Relaxed structures: Cs3RbS2

In Cs3RbS2, every S atom was replaced by O or Se. Each began in the structure of Cs3RbS2, and the atoms and the lattice relaxed within its symmetry.

Cs3RbS2 (P-4m2), relaxed in HSE06 (our DFT code):
{"group": "P-4m2", "cell": {"a": 5.713, "c": 8.079}, "sites": [["Cs", "1a", 0, 0, 0], ["Cs", "1b", 0.5, 0.5, 0], ["Cs", "1c", 0.5, 0.5, 0.5], ["Rb", "1d", 0, 0, 0.5], ["S", "2g", 0, 0.5, 0.2558]]}

Cs3RbS2 (P-4m2), relaxed in PBEsol (our DFT code):
{"group": "P-4m2", "cell": {"a": 5.61, "c": 7.932}, "sites": [["Cs", "1a", 0, 0, 0], ["Cs", "1b", 0.5, 0.5, 0], ["Cs", "1c", 0.5, 0.5, 0.5], ["Rb", "1d", 0, 0, 0.5], ["S", "2g", 0, 0.5, 0.2555]]}

Cs3RbS2 (P-4m2), relaxed in optB88-vdW (VASP):
{"group": "P-4m2", "cell": {"a": 5.666, "c": 8.011}, "sites": [["Cs", "1a", 0, 0, 0], ["Cs", "1b", 0.5, 0.5, 0], ["Cs", "1c", 0.5, 0.5, 0.5], ["Rb", "1d", 0, 0, 0.5], ["S", "2g", 0, 0.5, 0.2564]]}

Cs3RbS2 (P-4m2), relaxed in r2SCAN+rVV10 (our DFT code):
{"group": "P-4m2", "cell": {"a": 5.65, "c": 7.988}, "sites": [["Cs", "1a", 0, 0, 0], ["Cs", "1b", 0.5, 0.5, 0], ["Cs", "1c", 0.5, 0.5, 0.5], ["Rb", "1d", 0, 0, 0.5], ["S", "2g", 0, 0.5, 0.2563]]}

Cs3RbS2 (P-4m2), relaxed in SCAN+rVV10 (VASP):
{"group": "P-4m2", "cell": {"a": 5.668, "c": 7.995}, "sites": [["Cs", "1a", 0, 0, 0], ["Cs", "1b", 0.5, 0.5, 0], ["Cs", "1c", 0.5, 0.5, 0.5], ["Rb", "1d", 0, 0, 0.5], ["S", "2g", 0, 0.5, 0.256]]}

Cs3RbS2 (P-4m2), relaxed in B3PW91 (VASP):
{"group": "P-4m2", "cell": {"a": 5.746, "c": 8.125}, "sites": [["Cs", "1a", 0, 0, 0], ["Cs", "1b", 0.5, 0.5, 0], ["Cs", "1c", 0.5, 0.5, 0.5], ["Rb", "1d", 0, 0, 0.5], ["S", "2g", 0, 0.5, 0.2557]]}

Cs3RbS2 (P-4m2), relaxed in LDA (CP2K):
{"group": "P-4m2", "cell": {"a": 5.518, "c": 7.789}, "sites": [["Cs", "1a", 0, 0, 0], ["Cs", "1b", 0.5, 0.5, 0], ["Cs", "1c", 0.5, 0.5, 0.5], ["Rb", "1d", 0, 0, 0.5], ["S", "2g", 0, 0.5, 0.2548]]}

Cs3RbO2 (P-4m2), unstable to distortion according to a learned potential, relaxed in PBEsol (our DFT code):
{"group": "P-4m2", "cell": {"a": 4.933, "c": 6.977}, "sites": [["Cs", "1a", 0, 0, 0], ["Cs", "1b", 0.5, 0.5, 0], ["Cs", "1c", 0.5, 0.5, 0.5], ["O", "2g", 0, 0.5, 0.2546], ["Rb", "1d", 0, 0, 0.5]]}

Cs3RbO2 (P-4m2), unstable to distortion according to a learned potential, relaxed in r2SCAN (our DFT code):
{"group": "P-4m2", "cell": {"a": 5.01, "c": 7.087}, "sites": [["Cs", "1a", 0, 0, 0], ["Cs", "1b", 0.5, 0.5, 0], ["Cs", "1c", 0.5, 0.5, 0.5], ["O", "2g", 0, 0.5, 0.2551], ["Rb", "1d", 0, 0, 0.5]]}

Cs3RbO2 (P-4m2), unstable to distortion according to a learned potential, relaxed in optB88-vdW (VASP):
{"group": "P-4m2", "cell": {"a": 5.009, "c": 7.086}, "sites": [["Cs", "1a", 0, 0, 0], ["Cs", "1b", 0.5, 0.5, 0], ["Cs", "1c", 0.5, 0.5, 0.5], ["O", "2g", 0, 0.5, 0.2554], ["Rb", "1d", 0, 0, 0.5]]}

Cs3RbO2 (P-4m2), unstable to distortion according to a learned potential, relaxed in r2SCAN+rVV10 (our DFT code):
{"group": "P-4m2", "cell": {"a": 4.96, "c": 7.016}, "sites": [["Cs", "1a", 0, 0, 0], ["Cs", "1b", 0.5, 0.5, 0], ["Cs", "1c", 0.5, 0.5, 0.5], ["O", "2g", 0, 0.5, 0.2552], ["Rb", "1d", 0, 0, 0.5]]}

Cs3RbO2 (P-4m2), unstable to distortion according to a learned potential, relaxed in SCAN+rVV10 (VASP):
{"group": "P-4m2", "cell": {"a": 4.976, "c": 7.043}, "sites": [["Cs", "1a", 0, 0, 0], ["Cs", "1b", 0.5, 0.5, 0], ["Cs", "1c", 0.5, 0.5, 0.5], ["O", "2g", 0, 0.5, 0.2555], ["Rb", "1d", 0, 0, 0.5]]}

Cs3RbO2 (P-4m2), unstable to distortion according to a learned potential, relaxed in B3PW91 (VASP):
{"group": "P-4m2", "cell": {"a": 5.051, "c": 7.142}, "sites": [["Cs", "1a", 0, 0, 0], ["Cs", "1b", 0.5, 0.5, 0], ["Cs", "1c", 0.5, 0.5, 0.5], ["O", "2g", 0, 0.5, 0.2546], ["Rb", "1d", 0, 0, 0.5]]}

Cs3RbO2 (P-4m2), unstable to distortion according to a learned potential, relaxed in LDA (CP2K):
{"group": "P-4m2", "cell": {"a": 4.871, "c": 6.892}, "sites": [["Cs", "1a", 0, 0, 0], ["Cs", "1b", 0.5, 0.5, 0], ["Cs", "1c", 0.5, 0.5, 0.5], ["O", "2g", 0, 0.5, 0.2546], ["Rb", "1d", 0, 0, 0.5]]}

Cs3RbSe2 (P-4m2), relaxed in HSE06 (our DFT code):
{"group": "P-4m2", "cell": {"a": 5.916, "c": 8.365}, "sites": [["Cs", "1a", 0, 0, 0], ["Cs", "1b", 0.5, 0.5, 0], ["Cs", "1c", 0.5, 0.5, 0.5], ["Rb", "1d", 0, 0, 0.5], ["Se", "2g", 0, 0.5, 0.2558]]}

Cs3RbSe2 (P-4m2), relaxed in PBEsol (our DFT code):
{"group": "P-4m2", "cell": {"a": 5.808, "c": 8.212}, "sites": [["Cs", "1a", 0, 0, 0], ["Cs", "1b", 0.5, 0.5, 0], ["Cs", "1c", 0.5, 0.5, 0.5], ["Rb", "1d", 0, 0, 0.5], ["Se", "2g", 0, 0.5, 0.2555]]}

Cs3RbSe2 (P-4m2), relaxed in optB88-vdW (VASP):
{"group": "P-4m2", "cell": {"a": 5.866, "c": 8.294}, "sites": [["Cs", "1a", 0, 0, 0], ["Cs", "1b", 0.5, 0.5, 0], ["Cs", "1c", 0.5, 0.5, 0.5], ["Rb", "1d", 0, 0, 0.5], ["Se", "2g", 0, 0.5, 0.2564]]}

Cs3RbSe2 (P-4m2), relaxed in r2SCAN+rVV10 (our DFT code):
{"group": "P-4m2", "cell": {"a": 5.846, "c": 8.264}, "sites": [["Cs", "1a", 0, 0, 0], ["Cs", "1b", 0.5, 0.5, 0], ["Cs", "1c", 0.5, 0.5, 0.5], ["Rb", "1d", 0, 0, 0.5], ["Se", "2g", 0, 0.5, 0.2564]]}

Cs3RbSe2 (P-4m2), relaxed in SCAN+rVV10 (VASP):
{"group": "P-4m2", "cell": {"a": 5.859, "c": 8.288}, "sites": [["Cs", "1a", 0, 0, 0], ["Cs", "1b", 0.5, 0.5, 0], ["Cs", "1c", 0.5, 0.5, 0.5], ["Rb", "1d", 0, 0, 0.5], ["Se", "2g", 0, 0.5, 0.2564]]}

Cs3RbSe2 (P-4m2), relaxed in B3PW91 (VASP):
{"group": "P-4m2", "cell": {"a": 5.949, "c": 8.413}, "sites": [["Cs", "1a", 0, 0, 0], ["Cs", "1b", 0.5, 0.5, 0], ["Cs", "1c", 0.5, 0.5, 0.5], ["Rb", "1d", 0, 0, 0.5], ["Se", "2g", 0, 0.5, 0.2557]]}

Cs3RbSe2 (P-4m2), relaxed in LDA (CP2K):
{"group": "P-4m2", "cell": {"a": 5.723, "c": 8.07}, "sites": [["Cs", "1a", 0, 0, 0], ["Cs", "1b", 0.5, 0.5, 0], ["Cs", "1c", 0.5, 0.5, 0.5], ["Rb", "1d", 0, 0, 0.5], ["Se", "2g", 0, 0.5, 0.255]]}

Cs3RbSe2 (P-4m2), held on the lattice of Cs3RbS2, relaxed in HSE06 (our DFT code):
{"group": "P-4m2", "cell": {"a": 5.713, "c": 8.079}, "sites": [["Cs", "1a", 0, 0, 0], ["Cs", "1b", 0.5, 0.5, 0], ["Cs", "1c", 0.5, 0.5, 0.5], ["Rb", "1d", 0, 0, 0.5], ["Se", "2g", 0, 0.5, 0.2563]]}

Cs3RbSe2 (P-4m2), held on the lattice of Cs3RbS2, relaxed in PBEsol (our DFT code):
{"group": "P-4m2", "cell": {"a": 5.61, "c": 7.932}, "sites": [["Cs", "1a", 0, 0, 0], ["Cs", "1b", 0.5, 0.5, 0], ["Cs", "1c", 0.5, 0.5, 0.5], ["Rb", "1d", 0, 0, 0.5], ["Se", "2g", 0, 0.5, 0.2561]]}

Cs3RbSe2 (P-4m2), held on the lattice of Cs3RbS2, relaxed in r2SCAN (our DFT code):
{"group": "P-4m2", "cell": {"a": 5.708, "c": 8.071}, "sites": [["Cs", "1a", 0, 0, 0], ["Cs", "1b", 0.5, 0.5, 0], ["Cs", "1c", 0.5, 0.5, 0.5], ["Rb", "1d", 0, 0, 0.5], ["Se", "2g", 0, 0.5, 0.2568]]}

Cs3RbSe2 (P-4m2), held on the lattice of Cs3RbS2, relaxed in optB88-vdW (VASP):
{"group": "P-4m2", "cell": {"a": 5.667, "c": 8.012}, "sites": [["Cs", "1a", 0, 0, 0], ["Cs", "1b", 0.5, 0.5, 0], ["Cs", "1c", 0.5, 0.5, 0.5], ["Rb", "1d", 0, 0, 0.5], ["Se", "2g", 0, 0.5, 0.2569]]}

Cs3RbSe2 (P-4m2), held on the lattice of Cs3RbS2, relaxed in r2SCAN+rVV10 (our DFT code):
{"group": "P-4m2", "cell": {"a": 5.65, "c": 7.988}, "sites": [["Cs", "1a", 0, 0, 0], ["Cs", "1b", 0.5, 0.5, 0], ["Cs", "1c", 0.5, 0.5, 0.5], ["Rb", "1d", 0, 0, 0.5], ["Se", "2g", 0, 0.5, 0.2569]]}

Cs3RbSe2 (P-4m2), held on the lattice of Cs3RbS2, relaxed in SCAN+rVV10 (VASP):
{"group": "P-4m2", "cell": {"a": 5.668, "c": 7.995}, "sites": [["Cs", "1a", 0, 0, 0], ["Cs", "1b", 0.5, 0.5, 0], ["Cs", "1c", 0.5, 0.5, 0.5], ["Rb", "1d", 0, 0, 0.5], ["Se", "2g", 0, 0.5, 0.2567]]}

Cs3RbSe2 (P-4m2), held on the lattice of Cs3RbS2, relaxed in B3PW91 (VASP):
{"group": "P-4m2", "cell": {"a": 5.744, "c": 8.121}, "sites": [["Cs", "1a", 0, 0, 0], ["Cs", "1b", 0.5, 0.5, 0], ["Cs", "1c", 0.5, 0.5, 0.5], ["Rb", "1d", 0, 0, 0.5], ["Se", "2g", 0, 0.5, 0.2563]]}

Cs3RbSe2 (P-4m2), held on the lattice of Cs3RbS2, relaxed in LDA (CP2K):
{"group": "P-4m2", "cell": {"a": 5.518, "c": 7.789}, "sites": [["Cs", "1a", 0, 0, 0], ["Cs", "1b", 0.5, 0.5, 0], ["Cs", "1c", 0.5, 0.5, 0.5], ["Rb", "1d", 0, 0, 0.5], ["Se", "2g", 0, 0.5, 0.256]]}
